Relaxed structures: KZnSb

Biaxial strain was applied to KZnSb in the (0001) plane. Positive strain is tensile. Indices refer to the conventional cell of the ordered crystal (P-6m2). The atoms and the rest of the lattice relaxed, so that the only stress is the imposed one.

KZnSb (P-6m2), relaxed in PBEsol (VASP):
{"group": "P-6m2", "cell": {"a": 4.488, "c": 5.306}, "sites": [["K", "1a", 0, 0, 0], ["Sb", "1f", "2/3", "1/3", 0.5], ["Zn", "1d", "1/3", "2/3", 0.5]]}

KZnSb (P-6m2), +1.5% biaxial strain in the (0001) plane, relaxed in PBEsol (VASP):
{"group": "P-6m2", "cell": {"a": 4.555, "c": 5.283}, "sites": [["K", "1a", 0, 0, 0], ["Sb", "1f", "2/3", "1/3", 0.5], ["Zn", "1d", "1/3", "2/3", 0.5]]}

KZnSb (P-6m2), +3% biaxial strain in the (0001) plane, relaxed in PBEsol (VASP):
{"group": "P-6m2", "cell": {"a": 4.622, "c": 5.261}, "sites": [["K", "1a", 0, 0, 0], ["Sb", "1f", "2/3", "1/3", 0.5], ["Zn", "1d", "1/3", "2/3", 0.5]]}

KZnSb (P-6m2), +4.5% biaxial strain in the (0001) plane, relaxed in PBEsol (VASP):
{"group": "P-6m2", "cell": {"a": 4.69, "c": 5.239}, "sites": [["K", "1a", 0, 0, 0], ["Sb", "1f", "2/3", "1/3", 0.5], ["Zn", "1d", "1/3", "2/3", 0.5]]}

KZnSb (P-6m2), +4.5% biaxial strain in the (0001) plane, other dimensions held, relaxed in PBEsol (VASP):
{"group": "P-6m2", "cell": {"a": 4.69, "c": 5.306}, "sites": [["K", "1a", 0, 0, 0], ["Sb", "1f", "2/3", "1/3", 0.5], ["Zn", "1d", "1/3", "2/3", 0.5]]}
